Relaxed structures: RuIrCo

Films of RuIrCo with (11-20) faces were cut to different thicknesses. Each has the bulk's composition, and bare surfaces. The in-plane lattice was held at the bulk's, and all atoms relaxed.

The (11-20) surface of RuIrCo (P3m1), 3.9 Å film, spin-polarized, relaxed in LDA (Quantum ESPRESSO):
9
Lattice="6.2697 0 0 0 4.5477 0 0 0 15.6293" pbc="T T F"
Ir 0.034 2.268 6.584
Ru 4.125 3.782 6.62
Co 2.108 0.764 6.694
Ru 4.133 1.518 7.815
Co 2.106 3.057 7.815
Ir 0.037 4.533 7.815
Co 2.108 0.764 8.936
Ir 0.034 2.268 9.045
Ru 4.125 3.782 9.01

The (11-20) surface of RuIrCo (P3m1), 5.3 Å film, spin-polarized, relaxed in LDA (Quantum ESPRESSO):
12
Lattice="6.2697 0 0 0 4.5477 0 0 0 16.944" pbc="T T F"
Ir 0.025 2.274 6.633
Ru 4.12 3.765 6.666
Co 2.122 0.779 6.777
Ru 4.132 1.513 7.734
Ir 0.042 4.539 7.655
Co 2.098 3.047 7.791
Co 2.098 0.774 9.153
Ru 4.132 3.787 9.21
Ir 0.042 2.265 9.289
Co 2.122 3.053 10.167
Ir 0.025 0 10.311
Ru 4.12 1.491 10.278

The (11-20) surface of RuIrCo (P3m1), 6.6 Å film, spin-polarized, relaxed in LDA (Quantum ESPRESSO):
15
Lattice="6.2697 0 0 0 4.5477 0 0 0 18.2586" pbc="T T F"
Ir 0.056 2.265 6.594
Ru 4.109 3.783 6.629
Co 2.11 0.769 6.775
Ir 0.02 4.53 7.734
Ru 4.138 1.527 7.755
Co 2.11 3.057 7.853
Co 2.109 0.737 9.129
Ir 0.054 2.268 9.129
Ru 4.1 3.788 9.129
Co 2.11 3.057 10.406
Ru 4.138 1.527 10.504
Ir 0.02 4.53 10.524
Co 2.11 0.769 11.484
Ru 4.109 3.783 11.63
Ir 0.056 2.265 11.664
